Relaxed structures: In5N2As2Sb

Films of In5N2As2Sb with (11-20) faces were cut to different thicknesses. Each has the bulk's composition, and bare surfaces. Indices refer to the conventional cell of the ordered crystal (R3m). The in-plane lattice was held at the bulk's, and all atoms relaxed.

The (11-20) surface of In5N2As2Sb (R3m), 4.0 Å film, relaxed in r2SCAN (VASP):
20
Lattice="17.1815 -0.0253 0 -0.9398 6.9342 0 0 0 15.0029" pbc="T T F"
Sb -0.369 3.031 5.717
As 9.82 4.642 6.075
As 2.805 6.392 6.08
In 1.971 4.045 6.983
In 6.022 0.123 7.233
N 13.818 0.307 7.176
N 6.821 2.049 7.203
In 12.08 5.314 7.246
In 15.821 0.872 7.311
In 8.829 2.574 7.33
In 15.351 4.339 7.692
In 8.36 6.041 7.672
In 12.55 1.847 7.757
In 5.552 3.591 7.77
N 13.348 3.774 7.827
N 6.351 5.516 7.8
In 2.441 0.578 8.02
As 10.29 1.175 8.928
As 3.275 2.925 8.923
Sb -0.839 6.498 9.285

The (11-20) surface of In5N2As2Sb (R3m), 4.0 Å film, relaxed in PBEsol (VASP):
20
Lattice="17.1828 -0.0085 0 -0.9331 6.8851 0 0 0 15.0029" pbc="T T F"
Sb -0.349 2.996 5.735
As 9.824 4.626 6.066
As 2.83 6.319 6.061
In 1.974 4.007 7.024
In 6.018 0.137 7.236
N 13.814 0.334 7.164
N 6.821 2.054 7.174
In 12.076 5.301 7.249
In 15.817 0.88 7.328
In 8.828 2.568 7.332
In 15.35 4.323 7.675
In 8.362 6.01 7.671
In 12.542 1.859 7.754
In 5.551 3.579 7.767
N 13.348 3.776 7.839
N 6.354 5.497 7.829
In 2.44 0.564 7.979
As 10.291 1.183 8.937
As 3.297 2.877 8.942
Sb -0.815 6.439 9.268

The (11-20) surface of In5N2As2Sb (R3m), 6.0 Å film, relaxed in r2SCAN (VASP):
30
Lattice="17.1815 -0.0253 0 -0.9398 6.9342 0 0 0 17.0059" pbc="T T F"
Sb 16.354 3.556 5.842
As 9.618 4.929 6.092
As 2.942 6.411 6.057
In 15.643 0.964 6.591
In 1.906 4.055 6.618
In 8.802 2.55 6.722
N 13.663 0.374 6.843
N 6.809 1.953 6.849
In 12.111 5.288 6.965
In 5.387 6.827 6.956
In 2.99 0.189 8.503
As 10.253 1.265 8.503
In 12.861 1.597 8.503
As 3.295 2.811 8.503
In 5.97 3.173 8.503
N 13.099 3.93 8.503
In 15.314 4.12 8.503
N 6.351 5.472 8.503
In 8.564 5.682 8.503
Sb -0.774 6.748 8.503
In 12.111 5.288 10.041
In 5.387 6.827 10.049
N 13.663 0.374 10.163
N 6.809 1.953 10.156
In 8.802 2.55 10.284
In 15.643 0.964 10.415
In 1.906 4.055 10.388
As 9.618 4.929 10.914
As 2.942 6.411 10.948
Sb 16.354 3.556 11.163

The (11-20) surface of In5N2As2Sb (R3m), 6.0 Å film, relaxed in PBEsol (VASP):
30
Lattice="17.1828 -0.0085 0 -0.9331 6.8851 0 0 0 17.0059" pbc="T T F"
Sb 16.352 3.559 5.869
As 9.621 4.918 6.095
As 2.953 6.387 6.056
In 15.658 0.963 6.614
In 1.889 4.052 6.649
In 8.801 2.546 6.738
N 13.673 0.382 6.839
N 6.807 1.955 6.841
In 12.112 5.257 6.976
In 5.393 6.785 6.967
In 3.013 0.179 8.503
As 10.262 1.261 8.503
In 12.872 1.589 8.503
As 3.3 2.8 8.503
In 5.978 3.157 8.503
N 13.096 3.897 8.503
In 15.304 4.073 8.503
N 6.358 5.433 8.503
In 8.567 5.637 8.503
Sb -0.742 6.668 8.503
In 12.112 5.257 10.03
In 5.393 6.785 10.038
N 13.673 0.382 10.167
N 6.807 1.955 10.165
In 8.801 2.546 10.267
In 15.658 0.963 10.392
In 1.889 4.052 10.356
As 9.621 4.918 10.911
As 2.953 6.387 10.95
Sb 16.352 3.559 11.136

The (11-20) surface of In5N2As2Sb (R3m), 8.0 Å film, relaxed in r2SCAN (VASP):
40
Lattice="17.1815 -0.0253 0 -0.9398 6.9342 0 0 0 19.0088" pbc="T T F"
Sb 16.431 3.486 5.581
As 9.62 4.911 6.013
As 2.921 6.44 5.986
In 15.572 1.042 6.644
In 1.911 4.089 6.617
In 8.857 2.582 6.871
N 13.641 0.37 7.078
N 6.884 1.927 7.087
In 11.991 5.297 7.172
In 5.262 6.85 7.159
In 15.284 4.205 8.127
In 2.778 0.295 8.283
In 8.459 5.761 8.291
As 3.337 2.851 8.454
In 5.998 3.22 8.535
N 13.134 3.959 8.495
N 6.292 5.512 8.543
Sb 16.237 6.783 8.55
As 10.238 1.28 8.62
In 12.874 1.658 8.595
As 9.768 4.747 10.389
In 12.405 5.125 10.414
N 13.604 0.492 10.514
N 6.761 2.045 10.466
Sb 16.707 3.316 10.459
In 5.529 6.687 10.473
As 2.867 6.318 10.555
In 8.928 2.294 10.718
In 2.308 3.762 10.726
In 15.754 0.738 10.882
In 12.461 1.83 11.837
In 5.732 3.383 11.85
N 13.171 3.837 11.931
N 6.414 5.394 11.921
In 8.387 6.049 12.138
In 2.38 0.622 12.392
In 15.102 4.509 12.365
As 10.09 1.444 12.996
As 3.391 2.973 13.023
Sb 16.901 0.019 13.428

The (11-20) surface of In5N2As2Sb (R3m), 8.0 Å film, relaxed in PBEsol (VASP):
40
Lattice="17.1828 -0.0085 0 -0.9331 6.8851 0 0 0 19.0088" pbc="T T F"
Sb 16.455 3.461 5.603
As 9.615 4.895 6.01
As 2.922 6.411 5.986
In 15.592 1.037 6.71
In 1.907 4.077 6.655
In 8.866 2.576 6.905
N 13.649 0.385 7.097
N 6.89 1.925 7.088
In 11.969 5.279 7.192
In 5.258 6.811 7.176
In 15.261 4.197 8.091
In 2.783 0.284 8.288
In 8.452 5.725 8.282
As 3.353 2.831 8.461
In 6.014 3.201 8.549
N 13.133 3.945 8.492
N 6.294 5.475 8.547
As 10.248 1.275 8.649
In 12.884 1.667 8.613
Sb 16.26 6.738 8.625
Sb 16.727 3.296 10.384
As 9.782 4.718 10.36
In 12.418 5.11 10.396
N 13.599 0.503 10.517
N 6.761 2.032 10.462
As 2.886 6.274 10.548
In 5.547 6.644 10.46
In 8.919 2.283 10.727
In 2.317 3.727 10.72
In 15.728 0.755 10.918
In 12.435 1.836 11.817
In 5.725 3.368 11.833
N 13.182 3.828 11.912
N 6.423 5.368 11.92
In 8.399 6.018 12.103
In 15.126 4.48 12.299
In 2.374 0.634 12.354
As 10.081 1.452 12.999
As 3.389 2.968 13.022
Sb 16.921 0.019 13.406
